Relaxed structures: WMoS4

In strained WMoS4, one Mo atom in 4 was replaced by Cr, Nb or In. All runs used one cell of 24 atoms, in which the atoms and the lattice normal to the strained plane relaxed.

Cr substituting for Mo in WMoS4 (P-6m2), under +3% of biaxial strain in the (0001) plane, 1 in 4, relaxed in PBE+D3(BJ) (VASP) (doubtful):
{"group": "P-6m2", "cell": {"a": 6.491, "c": 11.944}, "sites": [["Cr", "1a", 0, 0, 0], ["Mo", "3j", 0.0011, 0.5005, 0], ["S", "2g", 0, 0, 0.3709], ["S", "2h", "1/3", "2/3", 0.1289], ["S", "6n", 0.3227, 0.1614, 0.1247], ["S", "6n", 0.5001, 0.0002, 0.3707], ["W", "1d", "1/3", "2/3", 0.5], ["W", "3k", 0.3333, 0.1666, 0.5]]}

Nb substituting for Mo in WMoS4 (P-6m2), under +3% of biaxial strain in the (0001) plane, 1 in 4, relaxed in PBE+D3(BJ) (VASP):
{"group": "P-6m2", "cell": {"a": 6.491, "c": 11.9}, "sites": [["Mo", "3j", 0.5007, 0.0013, 0], ["Nb", "1a", 0, 0, 0], ["S", "2g", 0, 0, 0.3705], ["S", "2h", "1/3", "2/3", 0.1272], ["S", "6n", 0.3384, 0.1692, 0.1294], ["S", "6n", 0.5, 0.0001, 0.3705], ["W", "1d", "1/3", "2/3", 0.5], ["W", "3k", 0.3334, 0.1667, 0.5]]}

In substituting for Mo in WMoS4 (P-6m2), under +3% of biaxial strain in the (0001) plane, 1 in 4, relaxed in PBE+D3(BJ) (VASP):
{"group": "P-6m2", "cell": {"a": 6.491, "c": 11.938}, "sites": [["In", "1a", 0, 0, 0], ["Mo", "3j", 0.5029, 0.0058, 0], ["S", "2g", 0, 0, 0.3707], ["S", "2h", "1/3", "2/3", 0.1266], ["S", "6n", 0, 0.5, 0.3709], ["S", "6n", 0.3541, 0.177, 0.1334], ["W", "1d", "1/3", "2/3", 0.5], ["W", "3k", 0.3333, 0.1667, 0.5]]}
